Crystal record: PtAu15 (P-6m2)

The starting structure is a calculated one from the Alexandria database (agm005540220).

Our DFT code relaxed the cell in r2SCAN, with our DFT code's soft PAW datasets, plane waves to 500 eV, Gaussian smearing of 0.1 eV. That geometry also served for the hybrid HSEsol (VASP). A copy was also relaxed with PBEsol (our DFT code) and the machine-learned potential SevenNet-0.

Computing times, on virtual CPUs of a shared AMD EPYC server
Method | k-points | One run
r2SCAN (our DFT code) | 7×7×4 | 2.7 min on 1 CPU
r2SCAN (VASP) | 7×7×4 | not given
PBEsol (our DFT code) | 7×7×4 | 1.7 min on 1 CPU
r2SCAN-L (VASP) | 7×7×4 | not given
r2SCAN+SOC (our DFT code) | 7×7×4 | 1.8 min on 6 CPUs
HSE06 (our DFT code) | 7×7×4 | 76 s on 16 CPUs
HSEsol (VASP) | 6×6×4 | not given
SevenNet-0 | n/a | under 1 s on 1 CPU
One run is the wall time to compute the 16-atom cell from scratch, at fixed geometry with those k-points, plus any analysis of its bands, orbitals and charges, which differs between methods. HSEsol (VASP) takes its exact exchange from every second k-point along each axis.

HSEsol tends to make a metal's bands too wide and its moments too large, so a GGA is often nearer to measurement. HSEsol is HSE06's screened hybrid on PBEsol in place of PBE. The density of states is a broadened average over interpolated bands, and can be 20% or more from the value at the Fermi level itself. The k-mesh alone can make changes of about 3% in the density of states, so its trend here is hardly resolved.

data_PtAu15
_symmetry_space_group_name_H-M 'P-6m2'
_symmetry_Int_Tables_number 187
_cell_length_a 5.725
_cell_length_b 5.725
_cell_length_c 9.824
_cell_angle_alpha 90
_cell_angle_beta 90
_cell_angle_gamma 120
loop_
_atom_site_label
_atom_site_fract_x
_atom_site_fract_y
_atom_site_fract_z
Pt1 0.6667 0.3333 0
Au1 0.6667 0.3333 0.5
Au2 0 0 0.2514
Au3 0.1661 0.3322 0
Au4 0.1674 0.3349 0.5
Au5 0.5008 0.0016 0.2469

At 0 K, PBEsol finds no imaginary vibration at the zone centre.

Property | r2SCAN | PBEsol | SevenNet-0 | HSEsol
Formation energy (eV/atom) | 0.011 | 0.014 | 0.005 | n/a
Bulk modulus (GPa) | n/a | 178 | 141 | n/a
Density of states within 0.4 eV of E_F (states/eV per atom) | 0.30 | 0.33 | n/a | 0.25